Relaxed structures: Co2NiAl

One point defect at a time was put into Co2NiAl: Ni vacancy; Co-on-Ni antisite. The perfect cell has 32 atoms. Its lattice was held, and the atoms relaxed.

A neutral Ni vacancy in Co2NiAl (P4/mmm), 32-atom cell, spin-polarized, relaxed in PBEsol:
{"group": "I4/mmm", "cell": {"a": 9.753, "c": 7.378}, "sites": [["Al", "8i", 0, 0.242, 0], ["Al", "8j", 0, 0.2511, 0.5], ["Co", "16k", 0.1246, 0.3754, 0.25], ["Co", "16m", 0.1234, 0.1234, 0.2523], ["Ni", "2b", 0, 0, 0.5], ["Ni", "4c", 0, 0.5, 0], ["Ni", "8h", 0.2482, 0.2482, 0]]}

A neutral Ni vacancy in Co2NiAl (P4/mmm), 32-atom cell, spin-polarized, relaxed in r2SCAN:
{"group": "I4/mmm", "cell": {"a": 9.698, "c": 7.657}, "sites": [["Al", "8i", 0, 0.2416, 0], ["Al", "8j", 0, 0.2508, 0.5], ["Co", "16k", 0.1251, 0.3749, 0.25], ["Co", "16m", 0.124, 0.124, 0.2522], ["Ni", "2b", 0, 0, 0.5], ["Ni", "4c", 0, 0.5, 0], ["Ni", "8h", 0.2475, 0.2475, 0]]}

A neutral Co-on-Ni antisite in Co2NiAl (P4/mmm), 32-atom cell, spin-polarized, relaxed in PBEsol:
{"group": "I4/mmm", "cell": {"a": 9.753, "c": 7.378}, "sites": [["Al", "8i", 0, 0.2511, 0], ["Al", "8j", 0, 0.2501, 0.5], ["Co", "2a", 0, 0, 0], ["Co", "16k", 0.125, 0.375, 0.25], ["Co", "16m", 0.125, 0.125, 0.2489], ["Ni", "2b", 0, 0, 0.5], ["Ni", "4c", 0, 0.5, 0], ["Ni", "8h", 0.25, 0.25, 0.5]]}

A neutral Co-on-Ni antisite in Co2NiAl (P4/mmm), 32-atom cell, spin-polarized, relaxed in r2SCAN:
{"group": "I4/mmm", "cell": {"a": 9.698, "c": 7.657}, "sites": [["Al", "8i", 0, 0.2534, 0], ["Al", "8j", 0, 0.2507, 0.5], ["Co", "2a", 0, 0, 0], ["Co", "16k", 0.1243, 0.3757, 0.25], ["Co", "16m", 0.1255, 0.1255, 0.2484], ["Ni", "2b", 0, 0, 0.5], ["Ni", "4c", 0, 0.5, 0], ["Ni", "8h", 0.2499, 0.2499, 0.5]]}
